TiFe3In2 (P4/mmm)

TiFe3In2 was built from TiFe3Al2 (P4/mmm) by replacing Al by In. Relaxed with PBEsol (VASP) in place of PBEsol (GPAW), this cell has proportions that differ by 2%, so its geometry is uncertain.

How was it computed?
We optimised the atoms and lattice with plane-wave PBEsol in GPAW, keeping the symmetry. For comparison we relaxed it with the machine-learned potential PET-OMat-S.

Computing times, on virtual CPUs of a shared Intel Xeon server
Method | k-points | One run
PBEsol (GPAW) | 13×13×5 | 1.8 min on 6 CPUs
r2SCAN (VASP) | 13×13×5 | not given
r2SCAN-L (VASP) | 13×13×5 | not given
PET-OMat-S | n/a | under 1 s on 1 CPU
PBEsol+DMFT (w2dynamics) | 14×14×4 | not given
One run is the wall time to compute the 6-atom cell from scratch, at fixed geometry with those k-points, plus any analysis of its bands, orbitals and charges, which differs between methods. DMFT's k-points and times are for primitive cells, which can have fewer atoms, and one run covers its bands and all the iterations of its loop.

The density of states is a broadened average over interpolated bands, and can be 20% or more from the value at the Fermi level itself. The spins were started parallel, and another order may lie lower.

Where are the atoms?
The crystal is tetragonal (P4/mmm). Its primitive cell in POSCAR format:
TiFe3In2
1.0
-3.0213 0 0
0 -3.0213 0
0 0 9.4582
In Ti Fe
2 1 3
Direct
0 0 0.3178
0 0 0.6822
0 0 0
0.5 0.5 0.5
0.5 0.5 0.1413
0.5 0.5 0.8587

What does the calculation predict?
Property | PBEsol | PET-OMat-S
Formation energy (eV/atom) | 0.020 | 0.072
Spin moment per atom (μB) | 0.67 | n/a
Volume per atom (Å³) | 14.39 | 15.08
Bulk modulus (GPa) | n/a | 76
Density of states at E_F (states/eV per atom) | 1.23 | n/a

It has no band gap in PBEsol, and the states at the Fermi level are mainly Fe d. In VASP, PBEsol gives a spin moment per atom of 0.51 μB and a density of states at E_F of 1.09 states/eV per atom. Dynamical mean-field theory (PBEsol+DMFT in w2dynamics; U = 6.6 eV and J = 0.82 eV on Fe d; U = 3.7 eV and J = 0.57 eV on Ti d) describes the paramagnet at 600 K. Such results depend on U and J. The paramagnet is a metal whose quasiparticles are damped, so its mass enhancement is rough. It has a mass enhancement of 2.7 and unscreened d moments of up to 1.8 μB.

What is known of its stability?
At 0 K, PET-OMat-S finds it unstable, with imaginary vibration in a supercell of 24 atoms (down to 43i cm⁻¹).